CeZrNi4 (F-43m)

The starting structure is that of CeNi2 (Fd-3m), with half of the Ce replaced by Zr in one ordered arrangement.

How was it computed?
The geometry is from PBEsol (VASP, 500 eV cutoff) under symmetry constraints. Values from the machine-learned potential PET-OMat-S follow a separate relaxation.

Computing times, on virtual CPUs of a shared server
Method | k-points | One run
PBEsol (VASP) | 10×10×10 | 4.2 min on 2 CPUs
revTPSS (VASP) | 10×10×10 | 33 min on 2 CPUs
PET-OMat-S | n/a | under 1 s on 1 CPU
One run is the wall time to compute the 6-atom cell from scratch, at fixed geometry with those k-points, plus any analysis of its bands, orbitals and charges, which differs between methods.

The density of states is a broadened average over interpolated bands, and can be 20% or more from the value at the Fermi level itself. The properties listed below are for a state with no moment on Ni.

Where are the atoms?
The crystal is cubic, F-43m (No. 216), with a = 6.973 Å. Its sites are Ni 16e (0.125, 0.125, 0.625); Zr 4c (1/4, 1/4, 1/4); Ce 4a (0, 0, 0).

What does the calculation predict?
Property | PBEsol | PET-OMat-S
Formation energy (eV/atom) | −0.345 | −0.348
Volume per atom (Å³) | 14.13 | 14.80
Bulk modulus (GPa) | n/a | 130
Density of states at E_F (states/eV per atom) | 1.49 | n/a

It has no band gap in PBEsol, and the states at the Fermi level are mainly Ni d and Ce f.

What is known of its stability?
At 0 K, PET-OMat-S finds it unstable, with imaginary vibration in a supercell of 48 atoms (down to 33i cm⁻¹).